Relaxed structures from a DFT study of C on Zr's site in ZrO2 (P42/nmc)

They can include metastable forms and reference structures, such as a clean host or a free molecule. Learned potentials proposed many of the starting structures, and made any amorphous part.

A periodic cell (CO40Zr19, charge +4), relaxed in r2SCAN:
60
Lattice="3.6008 7.2017 -5.2272 3.6008 7.2017 5.2272 7.2017 -3.6008 -5.2272" pbc="T T T"
O 9.978 2.95 -8.019
O 10.007 6.059 -7.916
O 7.927 4.528 -7.623
Zr 9.679 4.479 -6.526
Zr 6.19 4.398 -6.387
Zr 9.954 7.954 -6.361
O 6.176 6.289 -5.49
O 10.165 2.836 -5.367
O 13.407 10 -5.423
O 6.124 2.616 -5.265
O 10.023 6.133 -5.255
O 8.171 1.039 -5.092
O 8.042 4.437 -5.06
O 11.934 7.938 -5.053
O 8.152 8.02 -5.04
Zr 4.503 6.316 -3.976
Zr 8.114 9.861 -3.992
Zr 11.74 9.879 -3.99
Zr 8.205 -0.802 -3.906
Zr 7.991 6.254 -3.863
Zr 8.065 2.732 -3.786
Zr 4.553 2.78 -3.705
Zr 11.593 6.365 -3.704
O 6.382 10.486 -3.056
O 6.24 5.868 -2.972
O 2.683 2.55 -2.921
O 9.867 2.611 -2.798
O 6.338 2.895 -2.709
O 9.768 6.622 -2.683
O 9.81 9.752 -2.722
O 5.125 8.212 -2.637
O 7.53 8.152 -2.595
O 4.696 0.893 -2.414
O 7.954 0.942 -2.435
O 4.401 4.44 -2.383
O 8.229 4.54 -2.388
O 11.849 8.161 -2.432
O 8.23 11.93 -2.374
O 6.312 8.396 -1.866
Zr 2.693 0.905 -1.398
Zr 6.277 11.851 -1.443
Zr 6.343 4.496 -1.337
Zr 10.114 8.194 -1.287
Zr 2.807 4.597 -1.168
Zr 9.862 4.671 -1.113
O 2.736 2.71 -0.287
O 6.261 6.44 -0.225
O 6.444 2.59 -0.139
C 6.3 7.738 -0.051
O 9.762 6.533 -0.033
O 0.791 0.991 0.23
O 4.642 4.499 0.21
O 8.026 4.572 0.25
O 7.848 11.59 0.178
O 7.463 8.241 0.262
O 5.157 8.288 0.261
Zr 4.493 6.243 1.42
Zr 8.19 6.26 1.484
O 6.329 6.596 2.314
O 4.32 8.186 2.824

A periodic cell (CO40Zr19, charge -4), relaxed in r2SCAN:
60
Lattice="3.6008 7.2017 -5.2272 3.6008 7.2017 5.2272 7.2017 -3.6008 -5.2272" pbc="T T T"
O 9.799 2.644 -7.96
O 8.18 4.644 -7.573
Zr 6.439 4.403 -6.476
Zr 9.999 4.544 -6.497
O 6.631 6.309 -5.783
O 6.607 2.597 -5.596
O 9.72 6.389 -5.593
O 9.851 2.747 -5.429
O 13.533 9.778 -5.366
O 4.721 4.476 -5.06
O 8.123 8.254 -5.103
O 8.129 4.498 -4.892
O 11.338 8.169 -4.762
O 8.324 0.845 -4.748
Zr 8.102 6.447 -4.068
Zr 8.225 -1.076 -3.953
Zr 4.315 2.685 -4.003
Zr 8.12 2.691 -3.869
Zr 11.679 6.376 -3.877
Zr 8.133 9.946 -3.937
Zr 11.704 9.98 -3.921
Zr 4.383 6.277 -3.799
O 6.299 5.951 -3.247
O 6.221 2.73 -2.999
O 6.469 -0.703 -2.903
O 2.626 2.493 -2.878
O 9.821 6.194 -2.876
O 9.946 9.987 -2.874
O 6.361 10.165 -2.936
O 9.939 2.678 -2.814
O 8.173 8.126 -2.619
O 4.255 4.346 -2.517
O 4.398 8.063 -2.522
O 4.556 0.94 -2.43
O 8.281 11.833 -2.387
O 8.131 4.275 -2.272
O 11.675 7.961 -2.22
O 8.154 1.156 -2.109
Zr 6.169 4.461 -1.642
Zr 2.736 0.894 -1.414
Zr 9.749 8.028 -1.406
Zr 6.48 11.683 -1.394
Zr 6.326 1.011 -1.311
Zr 9.87 4.418 -1.298
Zr 2.623 4.551 -1.149
C 5.575 6.327 -0.669
O 6.847 6.196 -0.575
O 2.682 2.653 -0.291
O 6.328 2.877 -0.292
O 10.078 6.274 -0.3
O 6.22 10.185 -0.074
O 1.046 0.74 0.21
O 4.429 4.537 0.24
O 8.346 8.16 0.215
O 8.436 4.524 0.381
O 4.153 8.273 0.378
Zr 4.474 6.446 1.318
Zr 8.292 6.407 1.292
O 6.386 6.536 2.003
O 4.476 8.019 2.919

A periodic cell (CO96Zr47, charge -4), relaxed in r2SCAN:
144
Lattice="0 -7.2017 10.4544 7.2017 -10.8025 0 7.2017 10.8025 0" pbc="T T T"
O 0.914 0.859 0.185
O 4.498 0.919 0.165
O 8.08 8.125 0.236
O 4.514 -6.305 0.281
O 8.077 -6.34 0.301
O 4.542 -2.71 0.258
O 8.126 -2.72 0.338
O 11.668 -2.73 0.333
O 8.153 0.876 0.32
O 11.65 0.887 0.321
O 4.519 4.45 0.301
O 8.098 4.49 0.275
Zr 8.107 -8.192 1.34
Zr 8.088 -4.552 1.327
Zr 11.671 -4.557 1.323
Zr 4.5 -4.482 1.325
Zr 4.502 -0.83 1.292
Zr 8.081 2.696 1.332
Zr 11.682 2.702 1.334
Zr 8.042 6.319 1.29
Zr 8.101 -0.918 1.368
Zr 11.675 -0.911 1.363
Zr 0.866 -0.849 1.361
Zr 4.442 2.628 1.371
O 2.697 -1.262 2.09
O 6.282 -8.019 2.315
O 9.87 -7.946 2.309
O 6.303 -4.579 2.335
O 2.668 -4.49 2.307
O 9.887 -4.486 2.324
O 6.29 -1.013 2.347
O 9.891 2.594 2.333
O 6.281 2.763 2.328
O 6.25 6.128 2.301
O 13.484 -0.994 2.389
O 9.893 -0.911 2.392
O 7.989 -9.905 2.719
O 4.572 0.863 2.695
O 0.754 -2.9 2.814
O 4.431 -6.287 2.869
O 8.083 -6.285 2.95
O 4.551 -2.842 2.883
O 11.696 -2.76 2.933
O 8.1 -2.744 2.938
O 8.045 0.864 2.917
O 11.729 0.859 2.92
O 8.133 4.479 2.879
O 4.462 4.475 2.968
Zr 2.628 -2.698 3.721
Zr 6.378 -9.889 3.915
Zr 6.249 -6.29 3.909
Zr 6.276 -2.693 3.944
Zr 6.178 0.906 3.881
Zr 9.886 0.896 3.944
Zr 6.301 4.514 3.916
Zr 9.866 -6.486 3.959
Zr 2.679 -6.224 3.959
Zr 9.889 -2.811 3.959
Zr 13.487 -2.651 3.968
C 1.915 -0.822 4.634
O 3.193 -0.859 4.732
O 5.955 -8.078 4.837
O 13.531 -4.467 4.948
O 9.877 -0.977 4.947
O 6.429 -0.892 4.947
O 6.511 2.701 4.88
O 9.877 2.756 4.909
O 6.149 -11.693 4.997
O 9.899 -4.634 4.982
O 6.293 -4.499 4.961
O 2.689 -4.418 4.964
O 9.903 -8.003 5.252
O 7.915 -6.354 5.538
O 4.418 -6.218 5.5
O 8.149 -2.759 5.54
O 11.641 -2.751 5.541
O 0.86 -2.631 5.547
O 8.132 4.575 5.498
O 4.295 -9.914 5.563
O 11.896 -6.338 5.564
O 4.652 -2.653 5.572
O 8.267 0.893 5.552
O 4.825 0.961 5.617
O 7.627 -9.729 5.688
Zr 4.493 -8.073 6.486
Zr 8.08 -4.544 6.543
Zr 0.885 -4.432 6.512
Zr 4.488 -4.445 6.52
Zr 8.122 -0.909 6.5
Zr 11.643 -0.907 6.513
Zr 8.086 2.724 6.478
Zr 7.989 -11.559 6.616
Zr 8.178 -8.071 6.638
Zr 11.639 -8.119 6.581
Zr 11.684 -4.54 6.562
Zr 4.572 -0.835 6.572
O 9.895 -11.591 7.42
O 2.675 -8.007 7.517
O 6.163 -11.682 7.643
O 6.269 -8.025 7.567
O 6.287 -4.479 7.579
O 9.88 -4.531 7.579
O 13.498 -4.462 7.57
O 2.684 -4.419 7.575
O 6.362 -0.883 7.597
O 9.886 -0.91 7.602
O 6.31 2.731 7.583
O 9.919 -8.149 7.761
O 4.467 -9.822 8.121
O 0.878 -6.24 8.078
O 4.487 -6.235 8.068
O 11.67 -2.757 8.145
O 8.096 -2.729 8.134
O 8.111 0.948 8.108
O 8.076 -13.429 8.153
O 8.074 -9.908 8.207
O 8.117 -6.306 8.157
O 11.681 -6.281 8.159
O 4.486 -2.638 8.164
O 4.516 0.881 8.187
Zr 2.687 -6.32 9.082
Zr 6.259 -6.316 9.121
Zr 13.519 -6.323 9.127
Zr 6.272 -13.521 9.181
Zr 2.685 -9.895 9.152
Zr 6.228 -9.909 9.182
Zr 9.907 -9.908 9.219
Zr 9.901 -6.316 9.242
Zr 2.671 -2.763 9.166
Zr 6.3 -2.726 9.177
Zr 9.881 -2.701 9.161
Zr 6.346 0.912 9.161
O 9.9 -11.752 10.147
O 2.766 -8.083 10.09
O 6.275 -15.345 10.172
O 6.319 -11.707 10.204
O 6.312 -8.088 10.194
O 13.452 -8.093 10.213
O 2.673 -4.533 10.184
O 6.375 -4.53 10.169
O 9.903 -4.486 10.199
O 6.306 -0.897 10.18
O 9.9 -0.892 10.18
O 9.912 -8.124 10.274

A periodic cell (CO40Zr19, charge +1, atomic moments summing to 0.9 μB), relaxed in r2SCAN:
60
Lattice="3.6008 7.2017 -5.2272 3.6008 7.2017 5.2272 7.2017 -3.6008 -5.2272" pbc="T T T"
O 9.953 2.851 -8.054
O 10.073 6.076 -7.989
O 8.053 4.451 -7.625
Zr 6.341 4.46 -6.545
Zr 9.989 4.518 -6.437
O 6.306 6.27 -5.644
O 9.924 2.651 -5.436
O 6.364 2.812 -5.369
O 9.83 6.421 -5.395
O 13.424 9.979 -5.416
O 8.021 0.927 -4.99
O 8.248 4.522 -5.007
O 11.91 7.996 -5.003
O 7.997 8.178 -4.835
Zr 8.042 6.319 -3.951
Zr 8.123 10.034 -3.965
Zr 8.201 -0.902 -3.941
Zr 4.578 2.673 -3.851
Zr 8.115 2.758 -3.877
Zr 4.47 6.218 -3.947
Zr 11.702 9.924 -3.91
Zr 4.688 -0.881 -3.827
Zr 11.524 6.363 -3.791
O 6.267 5.732 -3.181
O 6.358 10.325 -3.012
O 9.953 2.642 -2.825
O 6.323 2.813 -2.77
O 9.771 9.709 -2.752
O 9.739 6.609 -2.739
O 8.045 0.983 -2.378
O 4.399 4.425 -2.388
O 8.214 4.481 -2.368
O 11.754 8.173 -2.382
O 8.247 11.855 -2.427
O 4.616 0.887 -2.251
O 4.917 7.908 -2.215
O 7.309 7.887 -2.165
Zr 6.335 11.808 -1.455
Zr 2.706 0.923 -1.362
Zr 6.314 4.582 -1.388
C 6.126 7.828 -1.441
Zr 2.695 4.569 -1.33
Zr 6.379 0.963 -1.213
Zr 9.88 4.512 -1.226
Zr 9.942 8.123 -1.131
O 6.06 6.636 -0.657
O 6.268 8.98 -0.685
O 2.694 2.768 -0.361
O 10.018 6.236 -0.154
O 6.423 2.687 -0.149
O 4.7 4.575 0.187
O 7.959 4.639 0.246
O 7.819 11.547 0.159
O 1.024 0.86 0.359
O 8.484 8.087 0.409
O 4.175 8.209 0.397
Zr 4.549 6.382 1.248
O 6.371 6.558 2.131
O 6.278 9.751 2.137
O 4.42 8.213 2.954

A periodic cell (CO40Zr19, charge +1, atomic moments summing to 0.8 μB), relaxed in r2SCAN:
60
Lattice="3.6008 7.2017 -5.2272 3.6008 7.2017 5.2272 7.2017 -3.6008 -5.2272" pbc="T T T"
O 9.958 2.869 -8.096
O 7.975 4.451 -7.64
Zr 9.705 4.528 -6.572
Zr 6.257 4.468 -6.538
O 6.369 2.753 -5.457
O 10.014 2.775 -5.482
O 6.197 6.224 -5.487
O 13.586 9.881 -5.528
O 10.041 6.276 -5.439
O 8.123 0.955 -4.992
O 8.156 4.538 -5.025
O 8.058 8.039 -4.986
O 11.821 8.111 -4.968
O 4.562 8.059 -4.745
Zr 4.469 6.112 -4.018
Zr 8.078 9.867 -3.991
Zr 8.102 -0.856 -3.936
Zr 4.577 2.613 -3.864
Zr 8.116 2.731 -3.908
Zr 7.979 6.281 -3.864
Zr 11.699 9.904 -3.939
Zr 11.613 6.457 -3.748
O 6.334 10.225 -3.07
O 2.707 2.603 -3.001
O 6.297 -1.065 -2.858
O 9.915 2.607 -2.886
O 6.334 2.729 -2.859
O 6.23 6.115 -2.915
O 9.867 9.766 -2.879
O 9.8 6.491 -2.812
O 8.193 11.773 -2.467
O 8.028 0.887 -2.366
O 4.453 4.459 -2.422
O 8.15 4.504 -2.38
O 8.065 8.138 -2.433
O 11.762 8.116 -2.357
O 4.552 0.894 -2.337
O 4.734 8.386 -1.887
Zr 6.311 11.718 -1.47
Zr 2.685 0.877 -1.338
Zr 6.31 0.879 -1.251
Zr 2.738 4.549 -1.281
Zr 6.29 4.575 -1.322
Zr 9.877 4.489 -1.247
Zr 9.896 8.119 -1.219
C 5.244 8.711 -0.774
O 6.053 9.665 -0.556
O 2.674 2.695 -0.375
O 10.021 6.29 -0.25
O 6.337 2.694 -0.245
O 6.321 6.142 -0.088
O 7.915 11.505 0.132
O 4.454 4.459 0.172
O 8.218 4.475 0.246
O 8.309 8.097 0.274
O 4.737 8.174 0.317
Zr 8.046 6.319 1.24
Zr 4.597 6.194 1.272
O 6.315 6.427 2.405
O 4.427 8.179 2.911

A periodic cell (CO96Zr47, charge +3, atomic moments summing to 0.9 μB), relaxed in r2SCAN:
144
Lattice="0 -7.2017 10.4544 7.2017 -10.8025 0 7.2017 10.8025 0" pbc="T T T"
O 8.12 -6.217 0.169
O 4.498 -2.776 0.193
O 11.769 -2.644 0.229
O 11.758 0.897 0.229
O 4.489 4.619 0.157
O 8.12 8.074 0.217
O 4.493 -6.346 0.263
O 7.999 -2.634 0.298
O 8.01 0.896 0.271
O 8.094 4.456 0.278
O 0.993 0.952 0.374
O 4.402 0.943 0.454
Zr 8.123 -7.956 1.207
Zr 4.542 -0.985 1.171
Zr 0.825 -0.919 1.227
Zr 4.47 2.873 1.19
Zr 8.112 6.273 1.242
Zr 4.475 -4.561 1.275
Zr 8.049 -4.448 1.263
Zr 11.738 -4.422 1.276
Zr 11.688 -0.882 1.301
Zr 11.749 2.657 1.336
Zr 8.041 -0.862 1.353
Zr 8.039 2.663 1.362
O 9.891 -7.77 2.174
O 9.881 -4.498 2.298
O 6.243 -4.42 2.33
O 9.889 -0.908 2.309
O 13.479 -0.855 2.335
O 9.908 2.729 2.335
O 6.368 6.407 2.322
O 6.418 -8.262 2.383
O 2.677 -4.545 2.387
O 6.157 -0.646 2.433
O 2.845 -0.482 2.43
O 6.13 2.455 2.429
O 8.021 -6.203 2.81
O 4.434 -2.625 2.781
O 0.987 -2.541 2.797
O 4.581 4.598 2.784
O 4.538 -6.357 2.874
O 11.699 -2.702 2.858
O 8.031 -2.61 2.897
O 8.169 0.916 2.882
O 11.694 0.918 2.858
O 8.032 4.388 2.882
O 8.257 -10.262 3.149
C 2.232 0.045 3.522
Zr 9.903 -6.232 3.76
O 3.183 1.402 3.803
Zr 2.681 -6.38 3.923
Zr 6.292 -6.305 3.919
Zr 2.696 -2.86 3.922
Zr 6.223 -2.732 3.886
Zr 9.882 -2.689 3.914
Zr 13.528 -2.717 3.852
Zr 9.953 0.892 3.904
Zr 6.278 4.486 3.937
Zr 6.288 -9.908 4.02
Zr 6.462 0.884 4.083
O 9.878 -8.483 4.613
O 2.365 -0.709 4.607
O 9.944 -4.508 4.893
O 13.466 -4.529 4.941
O 6.266 -11.792 4.95
O 6.246 -8.032 4.995
O 2.726 -4.563 4.951
O 6.314 -4.505 4.965
O 6.412 -1.016 5.009
O 9.909 -0.886 4.958
O 9.913 2.651 4.994
O 6.378 2.757 5.031
O 8.292 -6.41 5.417
O 11.578 -6.415 5.408
O 0.967 -2.739 5.418
O 4.388 -2.646 5.406
O 4.567 -9.916 5.467
O 4.466 -6.298 5.532
O 8.221 -2.767 5.514
O 11.665 -2.732 5.478
O 4.788 0.852 5.493
O 8.061 0.886 5.489
O 8.174 4.506 5.511
O 7.716 -9.899 5.654
Zr 8.05 -11.716 6.489
Zr 11.839 -8.158 6.543
Zr 4.511 -8.114 6.547
Zr 8.156 -4.577 6.492
Zr 11.706 -4.551 6.465
Zr 0.924 -4.503 6.541
Zr 8.168 -0.975 6.53
Zr 11.72 -0.944 6.513
Zr 8.015 -8.145 6.573
Zr 4.514 -4.498 6.554
Zr 4.65 -0.894 6.552
Zr 8.161 2.718 6.571
O 9.935 -11.722 7.359
O 9.933 -8.203 7.357
O 9.928 -4.566 7.55
O 13.503 -4.553 7.545
O 2.717 -4.422 7.533
O 6.286 -11.715 7.593
O 2.739 -8.061 7.624
O 6.277 -8.064 7.645
O 6.358 -4.543 7.561
O 6.388 -0.899 7.617
O 9.945 -0.914 7.583
O 6.364 2.696 7.626
O 8.089 -13.484 8.037
O 4.572 -2.685 8.036
O 4.512 -9.889 8.068
O 8.108 -9.912 8.149
O 8.127 -6.355 8.094
O 11.731 -6.368 8.066
O 8.147 -2.72 8.103
O 11.71 -2.75 8.083
O 4.562 0.873 8.084
O 8.161 0.914 8.075
O 0.941 -6.279 8.155
O 4.507 -6.22 8.194
Zr 2.724 -2.633 9.044
Zr 6.31 -13.491 9.099
Zr 2.733 -9.94 9.121
Zr 6.298 -9.919 9.144
Zr 9.943 -9.848 9.072
Zr 9.943 -6.278 9.105
Zr 13.517 -6.264 9.133
Zr 6.35 -2.683 9.127
Zr 9.937 -2.748 9.15
Zr 6.38 0.907 9.143
Zr 2.723 -6.304 9.225
Zr 6.342 -6.266 9.154
O 9.89 -11.616 10.093
O 9.896 -8.081 10.12
O 2.723 -4.424 10.092
O 6.344 -15.276 10.185
O 6.283 -11.723 10.185
O 6.184 -8.09 10.229
O 13.638 -8.074 10.198
O 9.895 -4.551 10.188
O 6.254 -4.464 10.213
O 6.35 -0.897 10.188
O 9.897 -0.942 10.191
O 2.722 -8.15 10.257

A periodic cell (CO40Zr19, charge +3, atomic moments summing to 0.9 μB), relaxed in r2SCAN:
60
Lattice="3.6008 7.2017 -5.2272 3.6008 7.2017 5.2272 7.2017 -3.6008 -5.2272" pbc="T T T"
O 9.927 2.906 -8.085
O 10.065 6.089 -7.939
O 7.964 4.501 -7.652
Zr 9.744 4.497 -6.566
Zr 6.261 4.423 -6.472
O 6.246 6.297 -5.712
O 10.179 2.817 -5.453
O 13.416 10.011 -5.441
O 6.416 -0.871 -5.286
O 6.34 2.8 -5.256
O 9.993 6.234 -5.258
O 8.195 4.476 -5.081
O 8.136 0.982 -4.971
O 11.865 8.071 -4.966
O 8.171 8.103 -4.854
Zr 4.451 6.218 -4.023
Zr 11.694 9.982 -3.954
Zr 8.242 -0.874 -3.906
Zr 8.06 6.267 -3.919
Zr 8.11 9.958 -3.949
Zr 4.553 2.688 -3.796
Zr 8.053 2.764 -3.802
Zr 11.525 6.537 -3.632
O 6.252 5.567 -3.329
O 2.676 2.627 -2.923
O 9.915 2.597 -2.861
O 6.387 10.236 -2.87
O 6.298 2.763 -2.703
O 9.712 9.71 -2.66
O 9.722 6.63 -2.621
O 8.019 0.946 -2.358
O 4.388 4.458 -2.391
O 8.227 4.476 -2.388
O 4.996 7.828 -2.366
O 4.614 0.858 -2.252
O 7.281 7.738 -2.325
O 11.773 8.224 -2.323
C 6.14 7.475 -1.784
Zr 6.302 11.84 -1.458
Zr 2.637 0.933 -1.429
Zr 6.311 4.479 -1.403
Zr 2.758 4.58 -1.251
Zr 9.881 4.615 -1.175
Zr 6.356 0.859 -1.122
Zr 9.962 8.178 -1.072
O 6.068 6.538 -0.848
O 5.973 9.013 -0.402
O 2.732 2.74 -0.263
O 6.42 2.675 -0.13
O 7.81 11.527 0.122
O 4.673 4.52 0.195
O 7.975 4.677 0.221
O 0.961 0.902 0.264
O 8.309 8.151 0.32
O 4.957 8.519 0.301
Zr 4.52 6.282 1.296
Zr 8.273 6.403 1.388
O 6.344 6.686 2.016
O 4.646 4.73 2.77
O 4.331 8.221 2.804

A periodic cell (CO96Zr47, charge +3, atomic moments summing to 0.9 μB), relaxed in r2SCAN:
144
Lattice="0 -7.2017 10.4544 7.2017 -10.8025 0 7.2017 10.8025 0" pbc="T T T"
O 8.114 -6.256 0.235
O 4.526 -2.732 0.207
O 4.432 4.562 0.22
O 8.058 8.057 0.22
O 4.512 -6.299 0.298
O 11.722 -2.655 0.281
O 8.049 -2.643 0.267
O 8.037 0.929 0.29
O 11.731 0.899 0.258
O 8.096 4.477 0.294
O 0.928 0.93 0.379
O 4.448 0.93 0.372
Zr 8.177 -7.99 1.296
Zr 4.511 -4.481 1.298
Zr 8.04 -4.46 1.267
Zr 11.736 -4.459 1.284
Zr 0.921 -0.952 1.277
Zr 4.462 -0.948 1.267
Zr 11.717 -0.879 1.317
Zr 8.011 -0.849 1.332
Zr 11.716 2.697 1.324
Zr 4.389 2.81 1.284
Zr 8.078 6.299 1.311
Zr 7.989 2.679 1.371
O 2.7 -1.61 2.023
O 9.876 -4.476 2.33
O 9.869 -0.874 2.331
O 9.862 2.691 2.329
O 6.447 -8.36 2.388
O 9.897 -7.856 2.409
O 2.695 -4.61 2.378
O 6.293 -4.554 2.355
O 13.547 -0.756 2.404
O 6.191 -0.73 2.417
O 6.087 2.472 2.447
O 6.287 6.327 2.358
O 4.54 4.603 2.81
O 4.559 -6.485 2.923
O 8.047 -6.252 2.862
O 0.827 -2.815 2.908
O 4.582 -2.828 2.871
O 8.051 -2.639 2.869
O 11.72 -2.613 2.9
O 8.065 0.925 2.9
O 11.65 0.917 2.875
O 8.012 4.387 2.9
O 8.752 -10.337 3.025
O 3.825 0.526 3.028
C 2.701 0.13 3.532
Zr 9.899 -6.085 3.788
Zr 2.711 -2.835 3.825
Zr 6.181 -9.895 3.911
Zr 2.678 -6.363 3.905
Zr 6.288 -2.72 3.945
Zr 9.871 -2.586 3.889
Zr 9.834 0.92 3.877
Zr 6.248 4.507 3.934
Zr 6.309 -6.3 3.968
Zr 13.496 -2.684 3.959
Zr 6.263 0.903 4.043
O 2.728 -0.732 4.521
O 2.812 -4.597 4.949
O 10.055 -4.351 4.922
O 6.587 -11.617 4.995
O 6.494 -8.118 5.017
O 6.335 -4.496 5.001
O 13.435 -4.545 4.992
O 6.311 -0.954 5.014
O 9.926 -0.838 4.992
O 9.922 2.656 4.985
O 6.341 2.787 5.048
O 9.314 -8.954 5.08
O 11.444 -6.442 5.421
O 4.647 -9.897 5.454
O 4.607 -6.332 5.546
O 8.314 -6.241 5.473
O 1.037 -2.744 5.49
O 4.401 -2.657 5.473
O 8.161 -2.677 5.496
O 11.862 -2.609 5.541
O 8.005 0.91 5.464
O 8.173 4.515 5.509
O 8.395 -9.754 5.647
O 4.708 0.956 5.555
Zr 4.476 -4.481 6.542
Zr 11.687 -4.495 6.51
Zr 4.588 -0.865 6.526
Zr 8.121 2.714 6.545
Zr 8.044 -11.837 6.612
Zr 4.484 -8.11 6.558
Zr 11.834 -8.11 6.632
Zr 0.906 -4.533 6.564
Zr 8.098 -4.436 6.565
Zr 8.101 -0.884 6.553
Zr 11.668 -0.867 6.591
Zr 8.027 -7.883 6.688
O 9.924 -11.659 7.395
O 9.928 -8.037 7.498
O 6.265 -11.687 7.618
O 2.711 -8.029 7.565
O 6.314 -4.471 7.6
O 9.899 -4.527 7.566
O 2.687 -4.415 7.589
O 13.514 -4.422 7.578
O 6.327 -0.862 7.621
O 9.892 -0.879 7.602
O 6.234 -8.021 7.665
O 6.364 2.73 7.67
O 8.087 -13.394 8.099
O 4.479 -9.879 8.077
O 8.07 -9.856 8.095
O 8.077 -6.292 8.145
O 11.765 -6.258 8.089
O 0.9 -6.232 8.147
O 4.525 -2.657 8.085
O 8.11 -2.688 8.112
O 11.66 -2.702 8.124
O 8.123 0.927 8.079
O 4.51 0.951 8.136
O 4.474 -6.191 8.172
Zr 9.882 -9.83 9.114
Zr 9.959 -6.269 9.134
Zr 2.727 -2.647 9.119
Zr 6.261 -13.501 9.153
Zr 2.694 -9.92 9.153
Zr 6.284 -9.883 9.167
Zr 2.692 -6.271 9.181
Zr 6.251 -6.258 9.223
Zr 13.529 -6.276 9.223
Zr 6.306 -2.696 9.151
Zr 9.891 -2.711 9.204
Zr 6.33 0.91 9.177
O 9.872 -11.627 10.103
O 2.678 -8.086 10.127
O 6.305 -15.268 10.224
O 6.309 -11.691 10.205
O 6.242 -8.081 10.241
O 9.894 -8.064 10.16
O 13.547 -8.092 10.242
O 9.947 -4.512 10.203
O 2.685 -4.445 10.207
O 6.273 -0.908 10.217
O 9.895 -0.901 10.214
O 6.248 -4.448 10.257

A periodic cell (CO40Zr19, charge +3, atomic moments summing to 0.9 μB), relaxed in r2SCAN:
60
Lattice="3.6008 7.2017 -5.2272 3.6008 7.2017 5.2272 7.2017 -3.6008 -5.2272" pbc="T T T"
O 9.961 2.897 -8.035
O 9.991 5.995 -8.033
O 7.922 4.419 -7.732
Zr 6.189 4.478 -6.604
Zr 9.574 4.501 -6.538
O 6.14 6.235 -5.592
O 6.333 2.804 -5.49
O 9.934 2.78 -5.368
O 9.845 6.292 -5.352
O 13.413 9.943 -5.444
O 8.101 0.986 -5.109
O 8.045 4.55 -5.068
O 11.898 7.935 -5.108
O 7.9 8.119 -4.804
O 5.236 0.859 -4.604
Zr 4.429 6.137 -4.069
Zr 8.093 -0.793 -4.031
Zr 11.648 9.927 -4.004
Zr 8.068 10.019 -4.037
Zr 4.482 2.648 -3.93
Zr 8.002 2.736 -3.944
Zr 7.992 6.307 -3.885
Zr 11.565 6.437 -3.754
O 6.172 6.051 -2.96
O 6.271 10.135 -3.001
O 9.785 9.722 -2.892
O 9.81 2.544 -2.796
O 6.267 2.846 -2.822
O 9.788 6.542 -2.794
O 7.935 0.892 -2.49
O 4.361 4.413 -2.511
O 8.155 4.506 -2.476
O 11.793 8.162 -2.474
O 8.102 11.76 -2.536
O 4.524 0.779 -2.198
O 7.859 7.982 -2.014
Zr 6.276 4.501 -1.485
Zr 6.22 11.647 -1.485
Zr 6.316 0.825 -1.253
Zr 2.65 0.921 -1.314
Zr 9.799 4.482 -1.274
Zr 2.728 4.667 -1.328
Zr 9.967 8.131 -1.242
O 4.563 8.246 -1.192
C 7.082 8.056 -0.968
O 6.833 9.225 -0.482
O 2.747 2.822 -0.393
O 6.694 6.942 -0.412
O 10.064 6.21 -0.28
O 6.359 2.606 -0.243
O 7.938 4.582 0.144
O 4.724 4.669 0.086
O 7.849 11.569 0.073
O 4.56 8.216 0.15
O 1.051 0.887 0.461
Zr 8.154 6.307 1.335
Zr 4.397 6.277 1.419
O 6.272 6.398 2.218
O 6.244 9.665 2.196
O 4.334 8.086 2.797

A periodic cell (CO40Zr19, charge +4), relaxed in HSE06:
60
Lattice="3.6008 7.2017 -5.2272 3.6008 7.2017 5.2272 7.2017 -3.6008 -5.2272" pbc="T T T"
O 9.897 2.768 -8.094
O 10.011 6.041 -7.96
O 8 4.476 -7.674
Zr 6.242 4.42 -6.483
Zr 9.731 4.381 -6.549
Zr 9.928 7.911 -6.376
O 6.353 6.277 -5.543
O 13.309 9.984 -5.504
O 6.126 2.619 -5.433
O 9.996 2.646 -5.413
O 9.938 6.112 -5.323
O 8.113 0.905 -5.096
O 8.055 4.362 -5.08
O 4.415 4.576 -4.991
O 11.875 7.898 -5.036
O 8.193 8.033 -4.753
Zr 8.041 6.135 -3.967
Zr 8.121 9.931 -3.963
Zr 11.7 9.87 -4.032
Zr 8.136 -0.827 -3.932
Zr 8.104 2.636 -3.875
Zr 4.503 2.835 -3.855
Zr 4.557 6.291 -3.866
Zr 11.582 6.289 -3.783
Zr 4.622 -0.976 -3.738
O 6.307 10.247 -3.073
O 2.682 2.518 -3.003
O 6.309 2.823 -2.866
O 6.331 6.01 -2.887
O 9.912 9.738 -2.862
O 9.873 2.48 -2.845
O 9.787 6.481 -2.739
O 8.245 4.405 -2.456
O 11.808 8.038 -2.454
O 7.958 0.889 -2.415
O 4.437 4.413 -2.41
O 8.176 11.72 -2.394
O 4.62 0.787 -2.296
O 4.597 7.922 -1.978
O 7.892 8.351 -1.913
Zr 6.358 4.333 -1.453
Zr 2.697 0.87 -1.417
Zr 6.248 11.723 -1.423
Zr 2.744 4.507 -1.301
Zr 10.09 8.102 -1.349
Zr 9.846 4.596 -1.179
O 5.389 7.536 -0.896
C 7.393 8.664 -0.799
O 6.778 9.748 -0.536
O 2.85 2.686 -0.381
O 6.45 2.554 -0.273
O 9.857 6.376 -0.1
O 4.8 4.551 0.179
O 7.87 4.67 0.159
O 4.752 7.99 0.286
O 7.76 8.017 0.273
O 0.917 0.913 0.393
Zr 4.432 6.163 1.407
O 6.301 6.42 2.207
O 4.365 8.106 2.879
